Relaxed structures: Mg2Ni

The crystal structure of Mg2Ni was changed from P6222 to Ibam or Fm-3m. The composition was held, and the atoms and the lattice relaxed within each structure's symmetry.

Mg2Ni (P6222), relaxed in PBE (VASP):
{"group": "P6_222", "cell": {"a": 5.198, "c": 13.197}, "sites": [["Mg", "6f", 0, 0.5, 0.5507], ["Mg", "6i", 0.1644, 0.3287, 0], ["Ni", "3b", 0, 0, "1/6"], ["Ni", "3d", 0, 0.5, "1/6"]]}

Mg2Ni (I4/mcm), relaxed in PBE (VASP):
{"group": "I4/mcm", "cell": {"a": 6.229, "c": 5.336}, "sites": [["Mg", "8h", 0.1767, 0.3233, 0.5], ["Ni", "4a", 0, 0, 0.25]]}

Mg2Ni (Fm-3m), relaxed in PBE (VASP):
{"group": "Fm-3m", "cell": {"a": 6.139}, "sites": [["Mg", "8c", 0.25, 0.25, 0.25], ["Ni", "4a", 0, 0, 0]]}
